Relaxed structures: Sr2ZrSnO6

In Sr2ZrSnO6, every Zr atom was replaced by Ti, Hf or Pb. Each began in the structure of Sr2ZrSnO6, and the atoms and the lattice relaxed within its symmetry.

Sr2TiSnO6 (Fm-3m), held on the lattice of Sr2ZrSnO6, relaxed in r2SCAN (VASP):
{"group": "Fm-3m", "cell": {"a": 8.214}, "sites": [["O", "24e", 0, 0, 0.2444], ["Sn", "4b", 0, 0, 0.5], ["Sr", "8c", 0.25, 0.25, 0.25], ["Ti", "4a", 0, 0, 0]]}

Sr2TiSnO6 (Fm-3m), held on the lattice of Sr2ZrSnO6, relaxed in PBEsol (GPAW):
{"group": "Fm-3m", "cell": {"a": 8.175}, "sites": [["O", "24e", 0, 0, 0.2443], ["Sn", "4b", 0, 0, 0.5], ["Sr", "8c", 0.25, 0.25, 0.25], ["Ti", "4a", 0, 0, 0]]}
